Crystal record: PtAgCu2 (P4/mmm)

The starting structure is that of PtCu3 (Pm-3m), with 1/3 of the Cu replaced by Ag in one ordered arrangement.

We optimised the atoms and lattice with plane-wave PBEsol, keeping the symmetry. For comparison we relaxed it with the machine-learned potential SevenNet-0.

Computing times, on virtual CPUs of a shared Intel Xeon (Granite Rapids) server
Method | k-points | One run
PBEsol | 9×9×13 | 30 s on 1 CPU
r2SCAN | 9×9×13 | 47 s on 1 CPU
SevenNet-0 | n/a | under 1 s on 1 CPU
One run is the wall time to compute the 4-atom cell from scratch, at fixed geometry with those k-points, plus any analysis of its bands, orbitals and charges, which differs between methods.

A machine-learned potential finds that this structure, once disturbed, distorts and gains at least 9 meV per atom. The density of states is a broadened average over interpolated bands, and can be 20% or more from the value at the Fermi level itself.

The crystal is tetragonal (P4/mmm). Its primitive cell in extended XYZ format, in Å:
4
Lattice="4.3288 0 0 0 4.3288 0 0 0 2.8826" pbc="T T T"
Cu 2.164 0 1.441
Cu 0 2.164 1.441
Ag 2.164 2.164 0
Pt 0 0 0

Property | Method and value
Formation energy (eV/atom) | PBEsol gives −0.055, SevenNet-0 gives −0.049
Volume per atom (Å³) | PBEsol gives 13.50, SevenNet-0 gives 14.31
Density of states within 0.4 eV of E_F (states/eV per atom) | PBEsol gives 0.32

It has no band gap in PBEsol, and the states at the Fermi level are mainly Pt d and Cu d.

At 0 K, SevenNet-0 finds it unstable, with imaginary vibration at the zone centre (down to 32i cm⁻¹).